Relaxed structures: NpAl3

One point defect at a time was put into NpAl3: Al vacancy; B interstitial. The perfect cell has 32 atoms. In each cell the atoms and the lattice relaxed.

A neutral Al vacancy in NpAl3 (Pm-3m), 32-atom cell, spin-polarized, not the ground state, relaxed in PBEsol:
{"group": "P4/mmm", "cell": {"a": 8.327, "c": 8.579}, "sites": [["Al", "1b", 0, 0, 0.5], ["Al", "1c", 0.5, 0.5, 0], ["Al", "1d", 0.5, 0.5, 0.5], ["Al", "2e", 0, 0.5, 0.5], ["Al", "2f", 0, 0.5, 0], ["Al", "8s", 0, 0.2516, 0.258], ["Al", "8t", 0.2516, 0.5, 0.2468], ["Np", "4j", 0.2405, 0.2405, 0], ["Np", "4k", 0.2516, 0.2516, 0.5]]}

A neutral B interstitial in NpAl3 (Pm-3m), 32-atom cell, spin-polarized, not the ground state, relaxed in PBEsol:
{"group": "P4mm", "cell": {"a": 8.342, "c": 8.617}, "sites": [["Al", "1a", 0, 0, 0.491], ["Al", "1a", 0, 0, 0.9905], ["Al", "1b", 0.5, 0.5, 0.6425], ["Al", "1b", 0.5, 0.5, 0.9923], ["Al", "2c", 0, 0.5, 0.0095], ["Al", "2c", 0, 0.5, 0.4818], ["Al", "4e", 0, 0.2403, 0.7362], ["Al", "4e", 0, 0.2488, 0.2479], ["Al", "4f", 0.2063, 0.5, 0.7533], ["Al", "4f", 0.2591, 0.5, 0.2351], ["B", "1b", 0.5, 0.5, 0.3953], ["Np", "4d", 0.2472, 0.2472, 0.9917], ["Np", "4d", 0.2679, 0.2679, 0.4937]]}
